Relaxed structures: Nb2VWC3

Films of Nb2VWC3 with (11-20) faces were cut to different thicknesses. Each has the bulk's composition, and bare surfaces. Indices refer to the conventional cell of the ordered crystal (R3m). The in-plane lattice was held at the bulk's, and all atoms relaxed.

The (11-20) surface of Nb2VWC3 (R3m), 4.6 Å film, relaxed in r2SCAN:
21
Lattice="10.003 0.0034 0 -0.9551 5.2628 0 0 0 16.0707" pbc="T T F"
C 9.428 2.605 6.396
Nb 5.886 2.311 6.489
C 6.673 4.161 6.464
C 2.503 1.18 6.556
Nb 0.433 4.51 6.605
W 8.556 0.77 6.743
V 3.294 2.897 6.871
V 3.586 0.486 8.035
C 7.083 1.467 8.035
Nb 0.946 1.918 8.035
W 8.151 3.338 8.035
C 1.867 3.9 8.035
Nb 5.299 4.714 8.035
C -0.951 5.239 8.035
V 3.294 2.897 9.2
W 8.556 0.77 9.327
C 2.503 1.18 9.515
Nb 0.433 4.51 9.465
Nb 5.886 2.311 9.582
C 6.673 4.161 9.606
C 9.428 2.605 9.674

The (11-20) surface of Nb2VWC3 (R3m), 4.6 Å film, relaxed in PBEsol:
21
Lattice="9.9286 0.0001 0 -0.9497 5.2331 0 0 0 16.0707" pbc="T T F"
C 9.372 2.584 6.406
Nb 5.814 2.247 6.52
C 6.624 4.091 6.48
C 2.497 1.203 6.565
Nb 0.431 4.5 6.607
W 8.5 0.746 6.734
V 3.252 2.945 6.881
V 3.561 0.511 8.035
C 7.051 1.432 8.035
Nb 0.929 1.916 8.035
W 8.077 3.31 8.035
C 1.84 3.89 8.035
Nb 5.265 4.669 8.035
C -0.937 5.206 8.035
V 3.252 2.945 9.19
W 8.5 0.746 9.337
C 2.497 1.203 9.505
Nb 0.431 4.5 9.464
Nb 5.814 2.247 9.55
C 6.624 4.091 9.591
C 9.372 2.584 9.664

The (11-20) surface of Nb2VWC3 (R3m), 6.1 Å film, relaxed in r2SCAN:
28
Lattice="10.003 0.0034 0 -0.9551 5.2628 0 0 0 17.6061" pbc="T T F"
Nb 5.901 2.3 6.37
C 9.461 2.595 6.412
C 6.622 4.189 6.388
C 2.552 1.222 6.58
Nb 0.448 4.536 6.643
W 8.522 0.754 6.777
V 3.478 2.869 7.061
W 8.064 3.368 7.814
Nb 0.953 1.926 7.907
C 1.901 3.882 7.946
C 7.115 1.413 8.011
C 8.988 5.258 8.039
V 3.555 0.471 8.087
Nb 5.3 4.715 8.114
Nb 5.777 2.084 9.493
V 3.077 3.102 9.519
C 9.466 2.626 9.567
C 6.637 4.044 9.595
C 2.378 1.251 9.66
Nb 0.475 4.557 9.699
W 8.542 0.736 9.792
V 3.956 0.237 10.545
W 8.044 3.386 10.829
Nb 0.926 1.905 10.963
C 2.075 3.854 11.026
C 7.1 1.558 11.218
Nb 5.424 4.931 11.236
C 8.983 5.227 11.194

The (11-20) surface of Nb2VWC3 (R3m), 6.1 Å film, relaxed in PBEsol:
28
Lattice="9.9286 0.0001 0 -0.9497 5.2331 0 0 0 17.6061" pbc="T T F"
Nb 5.842 2.237 6.398
C 9.383 2.587 6.437
C 6.567 4.125 6.425
C 2.539 1.224 6.579
Nb 0.449 4.521 6.659
W 8.462 0.739 6.776
V 3.441 2.879 7.056
Nb 0.946 1.923 7.924
W 8.003 3.338 7.876
C 7.051 1.398 8.011
C 1.897 3.875 7.969
C 8.934 5.225 8.049
V 3.533 0.497 8.089
Nb 5.259 4.683 8.114
Nb 5.734 2.066 9.492
V 3.058 3.114 9.517
C 2.372 1.258 9.637
C 9.409 2.608 9.557
C 6.576 4.014 9.595
W 8.478 0.721 9.73
Nb 0.471 4.54 9.682
V 3.916 0.262 10.55
W 7.987 3.356 10.83
Nb 0.924 1.904 10.947
C 2.064 3.841 11.027
C 7.041 1.508 11.182
Nb 5.367 4.853 11.208
C 8.908 5.203 11.17

The (11-20) surface of Nb2VWC3 (R3m), 7.7 Å film, relaxed in r2SCAN:
35
Lattice="10.003 0.0034 0 -0.9551 5.2628 0 0 0 19.1415" pbc="T T F"
C 6.625 4.195 6.341
Nb 5.913 2.283 6.369
C 9.453 2.613 6.394
C 2.594 1.228 6.615
Nb 0.438 4.538 6.635
W 8.533 0.783 6.706
V 3.523 2.901 7.119
Nb 0.953 1.939 7.929
W 7.97 3.397 7.892
C 7.139 1.409 8.01
C 1.915 3.898 7.968
C 9.001 5.259 7.996
V 3.59 0.496 8.09
Nb 5.32 4.7 8.051
W 8.665 0.645 9.571
C 2.384 1.246 9.571
Nb 5.786 2.067 9.571
C 9.424 2.601 9.571
V 3.033 3.109 9.571
C 6.705 3.976 9.571
Nb 0.462 4.511 9.571
V 3.59 0.496 11.051
C 7.139 1.409 11.132
Nb 5.32 4.7 11.09
C 9.001 5.259 11.146
Nb 0.953 1.939 11.212
W 7.97 3.397 11.25
C 1.915 3.898 11.173
V 3.523 2.901 12.022
W 8.533 0.783 12.435
C 2.594 1.228 12.526
Nb 0.438 4.538 12.506
C 9.453 2.613 12.747
Nb 5.913 2.283 12.772
C 6.625 4.195 12.8

The (11-20) surface of Nb2VWC3 (R3m), 7.7 Å film, relaxed in PBEsol:
35
Lattice="9.9286 0.0001 0 -0.9497 5.2331 0 0 0 19.1415" pbc="T T F"
Nb 5.864 2.211 6.412
C 9.383 2.598 6.408
C 6.59 4.118 6.39
C 2.571 1.235 6.624
W 8.48 0.76 6.712
Nb 0.442 4.526 6.653
V 3.481 2.896 7.108
W 7.951 3.351 7.947
C 7.073 1.39 8.019
Nb 0.941 1.937 7.96
C 1.906 3.886 7.987
C 8.931 5.232 8.021
V 3.562 0.516 8.115
Nb 5.287 4.659 8.051
W 8.532 0.659 9.571
C 2.365 1.27 9.571
Nb 5.727 2.054 9.571
C 9.363 2.597 9.571
V 3.009 3.136 9.571
C 6.629 3.953 9.571
Nb 0.449 4.514 9.571
V 3.562 0.516 11.026
C 7.073 1.39 11.123
Nb 5.287 4.659 11.09
C 8.931 5.232 11.12
Nb 0.941 1.937 11.182
W 7.951 3.351 11.195
C 1.906 3.886 11.155
V 3.481 2.896 12.033
W 8.48 0.76 12.43
C 2.571 1.235 12.518
Nb 0.442 4.526 12.488
Nb 5.864 2.211 12.73
C 9.383 2.598 12.733
C 6.59 4.118 12.751
